Crystal record: K2ScBiTe4 (P2/m)

The starting structure is a calculated one from the Alexandria database (agm004833672).

Method
We optimised the atoms and lattice with plane-wave r2SCAN in our DFT code, keeping the symmetry. For comparison we relaxed it with the hybrid HSE06 (VASP) and PBEsol (our DFT code).

Computing times, on virtual CPUs of a shared AMD EPYC server
Method | k-points | One run
r2SCAN (our DFT code) | 3×6×3 | 41 s on 1 CPU
PBEsol (our DFT code) | 3×6×3 | 30 s on 1 CPU
mBEEF (VASP) | 3×6×3 | not given
SCAN (GPAW) | 3×6×3 | not given
DD-r2SCANH (VASP) | 2×3×2 | not given
HSE06 (VASP) | 2×4×2 | not given
One run is the wall time to compute the 8-atom cell from scratch, at fixed geometry with those k-points, plus any analysis of its bands, orbitals and charges, which differs between methods. One run of DD-r2SCANH (VASP) leaves out the run for its permittivity. Semilocal runs correct the energies, forces and stresses of HSE06 (VASP) for a coarse k-mesh, and a single run's time leaves them out.

Spin-orbit coupling is left out of the properties listed below, though the crystal holds Bi and Te. The HSE06 k-mesh is coarse, which can put its gap about 0.05 eV off.

Properties
Property | r2SCAN | HSE06 | PBEsol
Band gap (eV) | 1.78 | 2.13 | 1.46
Formation energy (eV/atom) | −1.107 | −1.066 | −0.919
Volume per atom (Å³) | 35.02 | 34.91 | 33.80
Mean static permittivity | 19.7 | n/a | 20.0
Bulk modulus (GPa) | n/a | n/a | 30
Harmonic-mean hole mass (m_e) | 0.69 | 0.69 | n/a

In r2SCAN the gap is indirect; the valence edge is mainly Te p; the conduction edge is mainly Sc d.

Stability
At 0 K, r2SCAN finds no imaginary vibration at the zone centre.

Structure
data_K2ScBiTe4
_symmetry_space_group_name_H-M 'P2/m'
_symmetry_Int_Tables_number 10
_cell_length_a 7.748
_cell_length_b 4.432
_cell_length_c 8.542
_cell_angle_alpha 90
_cell_angle_beta 107.23
_cell_angle_gamma 90
loop_
_atom_site_label
_atom_site_fract_x
_atom_site_fract_y
_atom_site_fract_z
K1 0 0 0
K2 0.5 0.5 0
Sc1 0.5 0 0.5
Te1 0.2519 0 0.7078
Te2 0.2799 0.5 0.2993
Bi1 0 0.5 0.5

K has 6 Te at 3.46 to 3.60 Å; Sc has 6 Te at 2.98 to 3.00 Å; Bi has 6 Te at 3.13 to 3.14 Å.